Relaxed structures: Nb5Se4

In Nb5Se4, one Nb atom in 15 (12-fold site) was replaced by As, Rh or Lu. All runs used one cell of 27 atoms, in which the atoms and the lattice relaxed.

Nb5Se4 (I4/m), relaxed in HSE12:
{"group": "I4/m", "cell": {"a": 9.875, "c": 3.411}, "sites": [["Nb", "2a", 0, 0, 0], ["Nb", "8h", 0.1264, 0.1968, 0.5], ["Se", "8h", 0.059, 0.7194, 0]]}

As substituting for Nb (12-fold site) in Nb5Se4 (I4/m), 1 in 15, relaxed in r2SCAN:
{"group": "I4/m", "cell": {"a": 9.874, "c": 10.962}, "sites": [["As", "2a", 0, 0, 0], ["Nb", "4e", 0, 0, 0.3103], ["Nb", "8h", 0.0981, 0.1734, 0.5], ["Nb", "16i", 0.1165, 0.1817, 0.1385], ["Se", "8h", 0.0685, 0.6876, 0], ["Se", "16i", 0.0705, 0.7339, 0.3235]]}

As substituting for Nb (12-fold site) in Nb5Se4 (I4/m), 1 in 15, relaxed in PBEsol (doubtful: it relaxed to a cell whose proportions differ from the given one's by over 8%):
{"group": "I4/m", "cell": {"a": 9.85, "c": 10.121}, "sites": [["As", "2a", 0, 0, 0], ["Nb", "4e", 0, 0, 0.3291], ["Nb", "8h", 0.1241, 0.1933, 0.5], ["Nb", "16i", 0.1316, 0.1892, 0.1515], ["Se", "8h", 0.0546, 0.6905, 0], ["Se", "16i", 0.0593, 0.7223, 0.3293]]}

As substituting for Nb (12-fold site) in Nb5Se4 (I4/m), 1 in 15, relaxed in HSE06:
{"group": "I4/m", "cell": {"a": 9.812, "c": 10.897}, "sites": [["As", "2a", 0, 0, 0], ["Nb", "4e", 0, 0, 0.3093], ["Nb", "8h", 0.0986, 0.1724, 0.5], ["Nb", "16i", 0.1166, 0.182, 0.1383], ["Se", "8h", 0.0683, 0.6872, 0], ["Se", "16i", 0.0688, 0.7343, 0.3229]]}

Rh substituting for Nb (12-fold site) in Nb5Se4 (I4/m), 1 in 15, relaxed in r2SCAN:
{"group": "I4/m", "cell": {"a": 9.97, "c": 10.199}, "sites": [["Nb", "4e", 0, 0, 0.3252], ["Nb", "8h", 0.1238, 0.1943, 0.5], ["Nb", "16i", 0.1278, 0.1936, 0.1551], ["Rh", "2a", 0, 0, 0], ["Se", "8h", 0.0609, 0.7019, 0], ["Se", "16i", 0.0616, 0.724, 0.3301]]}

Rh substituting for Nb (12-fold site) in Nb5Se4 (I4/m), 1 in 15, relaxed in PBEsol:
{"group": "I4/m", "cell": {"a": 9.892, "c": 10.037}, "sites": [["Nb", "4e", 0, 0, 0.3255], ["Nb", "8h", 0.1236, 0.1949, 0.5], ["Nb", "16i", 0.1277, 0.1949, 0.1565], ["Rh", "2a", 0, 0, 0], ["Se", "8h", 0.0605, 0.7019, 0], ["Se", "16i", 0.0607, 0.7226, 0.3302]]}

Rh substituting for Nb (12-fold site) in Nb5Se4 (I4/m), 1 in 15, relaxed in HSE06:
{"group": "I4/m", "cell": {"a": 9.914, "c": 10.096}, "sites": [["Nb", "4e", 0, 0, 0.3266], ["Nb", "8h", 0.1238, 0.1959, 0.5], ["Nb", "16i", 0.1272, 0.1953, 0.1573], ["Rh", "2a", 0, 0, 0], ["Se", "8h", 0.0616, 0.7053, 0], ["Se", "16i", 0.0616, 0.7233, 0.3308]]}

Lu substituting for Nb (12-fold site) in Nb5Se4 (I4/m), 1 in 15, relaxed in r2SCAN:
{"group": "I4/m", "cell": {"a": 10.006, "c": 10.358}, "sites": [["Lu", "2a", 0, 0, 0], ["Nb", "4e", 0, 0, 0.3333], ["Nb", "8h", 0.1316, 0.1931, 0.5], ["Nb", "16i", 0.1365, 0.1981, 0.1718], ["Se", "8h", 0.0569, 0.7217, 0], ["Se", "16i", 0.054, 0.719, 0.3333]]}

Lu substituting for Nb (12-fold site) in Nb5Se4 (I4/m), 1 in 15, relaxed in PBEsol:
{"group": "I4/m", "cell": {"a": 9.912, "c": 10.211}, "sites": [["Lu", "2a", 0, 0, 0], ["Nb", "4e", 0, 0, 0.3335], ["Nb", "8h", 0.1291, 0.1945, 0.5], ["Nb", "16i", 0.1332, 0.1985, 0.1699], ["Se", "8h", 0.0567, 0.7189, 0], ["Se", "16i", 0.055, 0.7189, 0.3331]]}

Lu substituting for Nb (12-fold site) in Nb5Se4 (I4/m), 1 in 15, relaxed in HSE12:
{"group": "I4/m", "cell": {"a": 9.944, "c": 10.248}, "sites": [["Lu", "2a", 0, 0, 0], ["Nb", "4e", 0, 0, 0.3322], ["Nb", "8h", 0.1349, 0.1947, 0.5], ["Nb", "16i", 0.1398, 0.1989, 0.1713], ["Se", "8h", 0.0556, 0.7203, 0], ["Se", "16i", 0.0526, 0.72, 0.3331]]}

Lu substituting for Nb (12-fold site) in Nb5Se4 (I4/m), 1 in 15, relaxed in HSE06:
{"group": "I4/m", "cell": {"a": 9.956, "c": 10.264}, "sites": [["Lu", "2a", 0, 0, 0], ["Nb", "4e", 0, 0, 0.3327], ["Nb", "8h", 0.133, 0.1944, 0.5], ["Nb", "16i", 0.1381, 0.1989, 0.1713], ["Se", "8h", 0.0563, 0.7206, 0], ["Se", "16i", 0.0535, 0.7199, 0.3331]]}
